Trigonal MnAs2Se2 from first principles

This crystal was modelled from MnN2O2 (C2/m) by replacing O by Se, then replacing N by As.

Structure relaxed by rev-vdW-DF2 in the program VASP. Also run on that structure: the hybrid HSE06 (VASP) and rMS-RPBEl (VASP).

Computing times, on virtual CPUs of a shared Intel Xeon server
Method | k-points | One run
rev-vdW-DF2 (VASP) | 12×12×4 | not given
rMS-RPBEl (VASP) | 12×12×4 | not given
HSE06 (VASP) | 10×10×4 | not given
PBEsol+DMFT (w2dynamics) | 16×16×4 | 7.3 min on 8 CPUs
One run is the wall time to compute the 5-atom cell from scratch, at fixed geometry with those k-points, plus any analysis of its bands, orbitals and charges, which differs between methods. HSE06 (VASP) takes its exact exchange from every second k-point along each axis. DMFT's k-points and times are for primitive cells, which can have fewer atoms, and one run covers its bands and all the iterations of its loop.

The cell's proportions changed by 29% as it relaxed. A machine-learned potential finds that this structure, once disturbed, distorts and gains at least 171 meV per atom. The formation energy's elemental references include antiferromagnetic fcc Mn. The anisotropy is the energy with the spins across an axis, as a mean over such directions, less that with them along it. Here that axis is the crystal's main axis of symmetry. It is the spin-orbit part alone, with no dipolar or shape energy, for a perfectly ordered crystal at 0 K, from the magnetic force theorem on a finer k-mesh than the one listed (in the first method, 24×24×6). In tests on 17 metals, PBEsol gave the measured sign for 16, but came within a factor of two for only 10. A semiconductor whose gap it closes can get the wrong sign, as MnTe did. HSE06 tends to make a metal's bands too wide and its moments too large, so a GGA is often nearer to measurement. rMS-RPBEl is a regularised meta-GGA “made simple”, meant for molecules on metals. The spins were started parallel, and another order may lie lower.

Property | Method and value
Formation energy (eV/atom) | rev-vdW-DF2 gives −0.079
Spin moment per atom (μB) | rev-vdW-DF2 gives 0.44, HSE06 gives 0.66, rMS-RPBEl gives 0.50
Volume per atom (Å³) | rev-vdW-DF2 gives 20.74
Magnetocrystalline anisotropy (positive for an easy axis), in meV/atom | rev-vdW-DF2 gives −0.085

It has no band gap in rev-vdW-DF2, and the states at the Fermi level are mainly Mn d and Se p. It has none in HSE06 either. Dynamical mean-field theory (PBEsol+DMFT in w2dynamics; U = 6.8 eV and J = 0.76 eV on Mn d; a static U of 2 eV on As p and 3 eV on Se p) describes the paramagnet at 600 K. Such results depend on U and J, and some true Mott insulators stay metals. The paramagnet is a bad metal, in which d electrons of Mn scatter too strongly to form quasiparticles, so it has no mass enhancement. It has unscreened d moments of up to 3.1 μB.

The crystal is trigonal (P-3m1). Its primitive cell in extended XYZ format, in Å:
5
Lattice="1.5762 -2.7301 0 3.1525 0 0 0 0 12.0482" pbc="T T T"
As 0 0 7.252
As 0 0 4.797
Se 1.576 -0.91 10.468
Se 3.152 -1.82 1.58
Mn 0 0 0